Crystal record: Ca3ZnSe4O12 (P-1)

This crystal was derived from CdSeO3 (Pnma) by replacing 25% of the Cd by Zn in an ordered pattern, then replacing Cd by Ca.

The geometry is from PBEsol (Quantum ESPRESSO, 45 Ry cutoff) under symmetry constraints. Single-point runs followed with the hybrid HSE06@PBE (GPAW). Values from the machine-learned potential SevenNet-l3i5 follow a separate relaxation.

Computing times, on virtual CPUs of a shared server
Method | k-points | One run
PBEsol (Quantum ESPRESSO) | 3×3×4 | 3 min on 8 CPUs
HSE06@PBE (GPAW) | 2×2×2 | not given
SevenNet-l3i5 | n/a | 1.5 s on 1 CPU
One run is the wall time to compute the 20-atom cell from scratch, at fixed geometry with those k-points, plus any analysis of its bands, orbitals and charges, which differs between methods.

Property | Method and value
Band gap (eV) | PBEsol gives 3.83, HSE06@PBE gives 5.30
Formation energy (eV/atom) | PBEsol gives −1.737, SevenNet-l3i5 gives −1.654
Volume per atom (Å³) | PBEsol gives 13.41, SevenNet-l3i5 gives 14.14
Bulk modulus (GPa) | SevenNet-l3i5 gives 61
Harmonic-mean electron mass (m_e) | PBEsol gives 2.151

In PBEsol the gap is indirect; the valence edge is mainly O p; the conduction edge is mainly Se p and O p. mBJ in the program VASP has no result, as it failed a test of convergence.

At 0 K, SevenNet-l3i5 finds no imaginary vibration in a supercell of 80 atoms.

data_Ca3ZnSe4O12
_symmetry_space_group_name_H-M 'P-1'
_symmetry_Int_Tables_number 2
_cell_length_a 5.251
_cell_length_b 6.248
_cell_length_c 8.177
_cell_angle_alpha 89.47
_cell_angle_beta 89.93
_cell_angle_gamma 89.57
loop_
_atom_site_label
_atom_site_fract_x
_atom_site_fract_y
_atom_site_fract_z
O1 0.6547 0.1627 0.4236
O2 0.1209 0.307 0.5792
O3 0.1324 0.3268 0.9045
O4 0.6267 0.1672 0.1024
O5 0.1972 0.0845 0.2691
O6 0.3037 0.5816 0.2503
Se1 0.5172 0.0169 0.2665
Se2 0.0165 0.4682 0.7383
Zn1 0 0 0.5
Ca1 0.5 0.5 0.5
Ca2 0.5 0.5 0
Ca3 0 0 0